Relaxed structures: Pt2AuCu2Pd3

A uniaxial stress strained Pt2AuCu2Pd3 along [010]. Positive strain is tensile. Indices refer to the conventional cell of the ordered crystal (C2/m). On the tetragonal axes of the simpler crystal in which Cu and Pd aren't told apart, [010] is of the type <110>. The atoms and the rest of the lattice relaxed, so that the only stress is the imposed one.

Pt2AuCu2Pd3 (C2/m), +1.2% uniaxial strain along [010], relaxed in r2SCAN (VASP):
{"group": "C2/m", "cell": {"a": 7.714, "b": 7.892, "c": 5.418, "beta": 134.59}, "sites": [["Au", "2b", 0, 0.5, 0], ["Cu", "2a", 0, 0, 0], ["Cu", "2d", 0, 0.5, 0.5], ["Pd", "2c", 0, 0, 0.5], ["Pd", "4f", 0.25, 0.25, 0.5], ["Pt", "4e", 0.25, 0.25, 0]]}

Pt2AuCu2Pd3 (C2/m), +1.2% uniaxial strain along [010], relaxed in PBEsol (VASP):
{"group": "C2/m", "cell": {"a": 7.651, "b": 7.82, "c": 5.38, "beta": 134.63}, "sites": [["Au", "2b", 0, 0.5, 0], ["Cu", "2a", 0, 0, 0], ["Cu", "2d", 0, 0.5, 0.5], ["Pd", "2c", 0, 0, 0.5], ["Pd", "4f", 0.25, 0.25, 0.5], ["Pt", "4e", 0.25, 0.25, 0]]}

Pt2AuCu2Pd3 (C2/m), +2.4% uniaxial strain along [010], relaxed in r2SCAN (VASP):
{"group": "C2/m", "cell": {"a": 7.682, "b": 7.986, "c": 5.395, "beta": 134.61}, "sites": [["Au", "2b", 0, 0.5, 0], ["Cu", "2a", 0, 0, 0], ["Cu", "2d", 0, 0.5, 0.5], ["Pd", "2c", 0, 0, 0.5], ["Pd", "4f", 0.25, 0.25, 0.5], ["Pt", "4e", 0.25, 0.25, 0]]}

Pt2AuCu2Pd3 (C2/m), +2.4% uniaxial strain along [010], relaxed in PBEsol (VASP):
{"group": "C2/m", "cell": {"a": 7.616, "b": 7.913, "c": 5.357, "beta": 134.62}, "sites": [["Au", "2b", 0, 0.5, 0], ["Cu", "2a", 0, 0, 0], ["Cu", "2d", 0, 0.5, 0.5], ["Pd", "2c", 0, 0, 0.5], ["Pd", "4f", 0.25, 0.25, 0.5], ["Pt", "4e", 0.25, 0.25, 0]]}

Pt2AuCu2Pd3 (C2/m), +3.6% uniaxial strain along [010], relaxed in r2SCAN (VASP):
{"group": "C2/m", "cell": {"a": 7.649, "b": 8.079, "c": 5.374, "beta": 134.61}, "sites": [["Au", "2b", 0, 0.5, 0], ["Cu", "2a", 0, 0, 0], ["Cu", "2d", 0, 0.5, 0.5], ["Pd", "2c", 0, 0, 0.5], ["Pd", "4e", 0.25, 0.25, 0], ["Pt", "4f", 0.25, 0.25, 0.5]]}

Pt2AuCu2Pd3 (C2/m), +3.6% uniaxial strain along [010], relaxed in PBEsol (VASP):
{"group": "C2/m", "cell": {"a": 7.585, "b": 8.006, "c": 5.335, "beta": 134.62}, "sites": [["Au", "2b", 0, 0.5, 0], ["Cu", "2a", 0, 0, 0], ["Cu", "2d", 0, 0.5, 0.5], ["Pd", "2c", 0, 0, 0.5], ["Pd", "4f", 0.25, 0.25, 0.5], ["Pt", "4e", 0.25, 0.25, 0]]}

Pt2AuCu2Pd3 (C2/m), +3.6% uniaxial strain along [010], other dimensions held, relaxed in r2SCAN (VASP):
{"group": "C2/m", "cell": {"a": 7.751, "b": 8.079, "c": 5.442, "beta": 134.59}, "sites": [["Au", "2b", 0, 0.5, 0], ["Cu", "2a", 0, 0, 0], ["Cu", "2d", 0, 0.5, 0.5], ["Pd", "2c", 0, 0, 0.5], ["Pd", "4f", 0.25, 0.25, 0.5], ["Pt", "4e", 0.25, 0.25, 0]]}

Pt2AuCu2Pd3 (C2/m), +3.6% uniaxial strain along [010], other dimensions held, relaxed in PBEsol (VASP):
{"group": "C2/m", "cell": {"a": 7.689, "b": 8.006, "c": 5.404, "beta": 134.65}, "sites": [["Au", "2b", 0, 0.5, 0], ["Cu", "2a", 0, 0, 0], ["Cu", "2d", 0, 0.5, 0.5], ["Pd", "2c", 0, 0, 0.5], ["Pd", "4f", 0.25, 0.25, 0.5], ["Pt", "4e", 0.25, 0.25, 0]]}
